Relaxed structures: ScHfPt4Si2

In ScHfPt4Si2, every Pt atom was replaced by Ni, Pd or Au. Each began in the structure of ScHfPt4Si2, and the atoms and the lattice relaxed within its symmetry.

ScHfPt4Si2 (Amm2), relaxed in PBEsol (our DFT code):
{"group": "Amm2", "cell": {"a": 6.893, "b": 3.775, "c": 9.622}, "sites": [["Hf", "2b", 0.5, 0, 0.1071], ["Pt", "4c", 0.2025, 0, 0.6915], ["Pt", "4c", 0.2991, 0, 0.4137], ["Sc", "2a", 0, 0, 0.9984], ["Si", "2a", 0, 0, 0.2824], ["Si", "2b", 0.5, 0, 0.8237]]}

ScHfPt4Si2 (Amm2), relaxed in vdW-DF3-opt2 (Quantum ESPRESSO):
{"group": "Amm2", "cell": {"a": 6.921, "b": 3.774, "c": 9.717}, "sites": [["Hf", "2b", 0.5, 0, 0.1055], ["Pt", "4c", 0.2031, 0, 0.6904], ["Pt", "4c", 0.2988, 0, 0.4148], ["Sc", "2a", 0, 0, 0.9998], ["Si", "2a", 0, 0, 0.2834], ["Si", "2b", 0.5, 0, 0.8228]]}

ScHfPt4Si2 (Amm2), relaxed in r2SCAN+rVV10 (our DFT code):
{"group": "Amm2", "cell": {"a": 6.896, "b": 3.78, "c": 9.66}, "sites": [["Hf", "2b", 0.5, 0, 0.1066], ["Pt", "4c", 0.2031, 0, 0.6916], ["Pt", "4c", 0.2987, 0, 0.4135], ["Sc", "2a", 0, 0, 0.999], ["Si", "2a", 0, 0, 0.2828], ["Si", "2b", 0.5, 0, 0.8233]]}

ScHfPt4Si2 (Amm2), relaxed in HSE06 (our DFT code):
{"group": "Amm2", "cell": {"a": 6.902, "b": 3.793, "c": 9.666}, "sites": [["Hf", "2b", 0.5, 0, 0.1061], ["Pt", "4c", 0.2035, 0, 0.6928], ["Pt", "4c", 0.2982, 0, 0.4125], ["Sc", "2a", 0, 0, 0.9994], ["Si", "2a", 0, 0, 0.2832], ["Si", "2b", 0.5, 0, 0.8226]]}

ScHfNi4Si2 (Amm2), relaxed in PBEsol (our DFT code):
{"group": "Amm2", "cell": {"a": 6.439, "b": 3.537, "c": 9.31}, "sites": [["Hf", "2b", 0.5, 0, 0.109], ["Ni", "4c", 0.1972, 0, 0.6938], ["Ni", "4c", 0.3053, 0, 0.4117], ["Sc", "2a", 0, 0, 0.9962], ["Si", "2a", 0, 0, 0.2797], ["Si", "2b", 0.5, 0, 0.8263]]}

ScHfNi4Si2 (Amm2), relaxed in r2SCAN+rVV10 (our DFT code):
{"group": "Amm2", "cell": {"a": 6.441, "b": 3.548, "c": 9.321}, "sites": [["Hf", "2b", 0.5, 0, 0.1094], ["Ni", "4c", 0.1971, 0, 0.6951], ["Ni", "4c", 0.3054, 0, 0.4103], ["Sc", "2a", 0, 0, 0.996], ["Si", "2a", 0, 0, 0.2794], ["Si", "2b", 0.5, 0, 0.8264]]}

ScHfNi4Si2 (Amm2), relaxed in HSE06 (our DFT code):
{"group": "Amm2", "cell": {"a": 6.473, "b": 3.54, "c": 9.387}, "sites": [["Hf", "2b", 0.5, 0, 0.1071], ["Ni", "4c", 0.1973, 0, 0.6966], ["Ni", "4c", 0.3053, 0, 0.409], ["Sc", "2a", 0, 0, 0.9982], ["Si", "2a", 0, 0, 0.281], ["Si", "2b", 0.5, 0, 0.8245]]}

ScHfPd4Si2 (Amm2), relaxed in r2SCAN (our DFT code):
{"group": "Amm2", "cell": {"a": 6.976, "b": 3.74, "c": 9.71}, "sites": [["Hf", "2b", 0.5, 0, 0.1056], ["Pd", "4c", 0.1994, 0, 0.6929], ["Pd", "4c", 0.3027, 0, 0.4125], ["Sc", "2a", 0, 0, 0.9998], ["Si", "2a", 0, 0, 0.2842], ["Si", "2b", 0.5, 0, 0.8216]]}

ScHfPd4Si2 (Amm2), relaxed in PBEsol (our DFT code):
{"group": "Amm2", "cell": {"a": 6.941, "b": 3.715, "c": 9.645}, "sites": [["Hf", "2b", 0.5, 0, 0.1061], ["Pd", "4c", 0.1991, 0, 0.6924], ["Pd", "4c", 0.3026, 0, 0.4131], ["Sc", "2a", 0, 0, 0.9991], ["Si", "2a", 0, 0, 0.2837], ["Si", "2b", 0.5, 0, 0.8222]]}

ScHfPd4Si2 (Amm2), relaxed in r2SCAN+rVV10 (our DFT code):
{"group": "Amm2", "cell": {"a": 6.958, "b": 3.726, "c": 9.678}, "sites": [["Hf", "2b", 0.5, 0, 0.1058], ["Pd", "4c", 0.1993, 0, 0.6927], ["Pd", "4c", 0.3026, 0, 0.4127], ["Sc", "2a", 0, 0, 0.9996], ["Si", "2a", 0, 0, 0.2842], ["Si", "2b", 0.5, 0, 0.8217]]}

ScHfPd4Si2 (Amm2), relaxed in HSE06 (our DFT code):
{"group": "Amm2", "cell": {"a": 6.974, "b": 3.724, "c": 9.742}, "sites": [["Hf", "2b", 0.5, 0, 0.1043], ["Pd", "4c", 0.1992, 0, 0.6934], ["Pd", "4c", 0.3028, 0, 0.4121], ["Sc", "2a", 0, 0, 0.0012], ["Si", "2a", 0, 0, 0.2856], ["Si", "2b", 0.5, 0, 0.8199]]}

ScHfAu4Si2 (Amm2), relaxed in PBEsol (our DFT code):
{"group": "Amm2", "cell": {"a": 6.961, "b": 3.999, "c": 9.834}, "sites": [["Au", "4c", 0.2042, 0, 0.6873], ["Au", "4c", 0.296, 0, 0.4175], ["Hf", "2b", 0.5, 0, 0.1191], ["Sc", "2a", 0, 0, 0.9854], ["Si", "2a", 0, 0, 0.2693], ["Si", "2b", 0.5, 0, 0.8386]]}

ScHfAu4Si2 (Amm2), relaxed in vdW-DF3-opt2 (Quantum ESPRESSO):
{"group": "Amm2", "cell": {"a": 7.012, "b": 4.009, "c": 9.93}, "sites": [["Au", "4c", 0.206, 0, 0.6865], ["Au", "4c", 0.2943, 0, 0.4182], ["Hf", "2b", 0.5, 0, 0.119], ["Sc", "2a", 0, 0, 0.9856], ["Si", "2a", 0, 0, 0.2687], ["Si", "2b", 0.5, 0, 0.8394]]}

ScHfAu4Si2 (Amm2), relaxed in r2SCAN+rVV10 (our DFT code):
{"group": "Amm2", "cell": {"a": 6.961, "b": 4.013, "c": 9.874}, "sites": [["Au", "4c", 0.2055, 0, 0.687], ["Au", "4c", 0.295, 0, 0.4172], ["Hf", "2b", 0.5, 0, 0.1199], ["Sc", "2a", 0, 0, 0.985], ["Si", "2a", 0, 0, 0.2682], ["Si", "2b", 0.5, 0, 0.8405]]}

ScHfAu4Si2 (Amm2), relaxed in HSE06 (our DFT code):
{"group": "Amm2", "cell": {"a": 7.002, "b": 4.031, "c": 9.899}, "sites": [["Au", "4c", 0.2049, 0, 0.6874], ["Au", "4c", 0.2953, 0, 0.4169], ["Hf", "2b", 0.5, 0, 0.1208], ["Sc", "2a", 0, 0, 0.984], ["Si", "2a", 0, 0, 0.2679], ["Si", "2b", 0.5, 0, 0.8406]]}

ScHfAu4Si2 (Amm2), held on the lattice of ScHfPt4Si2, relaxed in r2SCAN (our DFT code):
{"group": "Amm2", "cell": {"a": 6.91, "b": 3.791, "c": 9.697}, "sites": [["Au", "4c", 0.202, 0, 0.6866], ["Au", "4c", 0.296, 0, 0.4181], ["Hf", "2b", 0.5, 0, 0.1159], ["Sc", "2a", 0, 0, 0.9891], ["Si", "2a", 0, 0, 0.2741], ["Si", "2b", 0.5, 0, 0.8334]]}

ScHfAu4Si2 (Amm2), held on the lattice of ScHfPt4Si2, relaxed in PBEsol (our DFT code):
{"group": "Amm2", "cell": {"a": 6.893, "b": 3.775, "c": 9.622}, "sites": [["Au", "4c", 0.2009, 0, 0.6869], ["Au", "4c", 0.297, 0, 0.4182], ["Hf", "2b", 0.5, 0, 0.1154], ["Sc", "2a", 0, 0, 0.9894], ["Si", "2a", 0, 0, 0.2751], ["Si", "2b", 0.5, 0, 0.832]]}

ScHfAu4Si2 (Amm2), held on the lattice of ScHfPt4Si2, relaxed in r2SCAN+rVV10 (our DFT code):
{"group": "Amm2", "cell": {"a": 6.895, "b": 3.78, "c": 9.66}, "sites": [["Au", "4c", 0.2018, 0, 0.6867], ["Au", "4c", 0.2963, 0, 0.4181], ["Hf", "2b", 0.5, 0, 0.1158], ["Sc", "2a", 0, 0, 0.9891], ["Si", "2a", 0, 0, 0.2743], ["Si", "2b", 0.5, 0, 0.8332]]}

ScHfAu4Si2 (Amm2), held on the lattice of ScHfPt4Si2, relaxed in HSE06 (our DFT code):
{"group": "Amm2", "cell": {"a": 6.902, "b": 3.793, "c": 9.665}, "sites": [["Au", "4c", 0.2013, 0, 0.6869], ["Au", "4c", 0.2965, 0, 0.4179], ["Hf", "2b", 0.5, 0, 0.1166], ["Sc", "2a", 0, 0, 0.9883], ["Si", "2a", 0, 0, 0.2739], ["Si", "2b", 0.5, 0, 0.8336]]}
